Relaxed structures: CdSc2O4

In CdSc2O4, one Cd atom in 4 (4-fold site) was replaced by Zn or In. All runs used one cell of 28 atoms, in which the atoms and the lattice relaxed.

CdSc2O4 (R3m), relaxed in PBEsol (Quantum ESPRESSO):
{"group": "R3m", "cell": {"a": 6.299, "c": 16.123}, "sites": [["Cd", "3a", 0, 0, 0.5087], ["Cd", "3a", 0, 0, 0.8599], ["O", "3a", 0, 0, 0.2777], ["O", "3a", 0, 0, 0.7327], ["O", "9b", 0.1696, 0.3391, 0.6093], ["O", "9b", 0.1748, 0.3497, 0.0798], ["Sc", "3a", 0, 0, 0.0434], ["Sc", "9b", 0.0082, 0.5041, 0.0034]]}

Zn substituting for Cd (4-fold site) in CdSc2O4 (R3m), 1 in 4, relaxed in PBEsol (Quantum ESPRESSO):
28
Lattice="5.4482 0 -3.1455 -5.4482 0 -3.1455 3.6322 10.4903 0" pbc="T T T"
O 0.866 6.554 -4.79
O 4.486 9.503 -4.812
O 2.715 4.365 -4.702
Sc 4.56 5.361 -4.685
Sc 0.935 10.474 -4.671
O -0.96 1.217 -4.629
Sc 5.448 0.64 -3.146
O 1.816 0.971 -3.146
O -3.529 1.217 -3.146
Cd -1.816 2.766 -3.146
Cd 1.816 3.036 -3.146
O 0.019 4.365 -3.146
O 5.448 4.411 -3.146
Sc 7.225 5.361 -3.146
Sc 1.816 5.996 -3.146
O -1.816 6.472 -3.146
O 3.715 6.554 -3.146
Cd 5.448 8.023 -3.146
Zn -1.816 8.352 -3.146
O 1.816 9.512 -3.146
O 7.372 9.503 -3.146
Sc 3.578 10.474 -3.146
O -0.96 1.217 -1.662
O 2.715 4.365 -1.589
Sc 4.56 5.361 -1.607
Sc 0.935 10.474 -1.62
O 0.866 6.554 -1.501
O 4.486 9.503 -1.479

In substituting for Cd (4-fold site) in CdSc2O4 (R3m), 1 in 4, relaxed in PBEsol (Quantum ESPRESSO):
28
Lattice="5.4685 0 -3.1572 -5.4685 0 -3.1572 3.6457 10.8017 0" pbc="T T T"
O 0.869 6.649 -4.808
O 4.519 9.886 -4.802
Sc -2.71 0.057 -4.694
O 2.723 4.464 -4.716
Sc 4.583 5.444 -4.692
O -0.964 1.298 -4.644
Sc -0.049 0.057 -3.157
Sc 5.468 0.808 -3.157
O 1.823 1.052 -3.157
O -3.54 1.298 -3.157
Cd -1.823 2.857 -3.157
Cd 1.823 3.122 -3.157
O 0.023 4.464 -3.157
O 5.468 4.484 -3.157
Sc 7.24 5.444 -3.157
Sc 1.823 6.06 -3.157
O -1.823 6.526 -3.157
O 3.73 6.649 -3.157
Cd 5.468 8.213 -3.157
In -1.823 8.596 -3.157
O 1.823 9.909 -3.157
O 7.368 9.886 -3.157
O -0.964 1.298 -1.67
Sc -2.71 0.057 -1.621
O 2.723 4.464 -1.599
Sc 4.583 5.444 -1.623
O 0.869 6.649 -1.506
O 4.519 9.886 -1.513
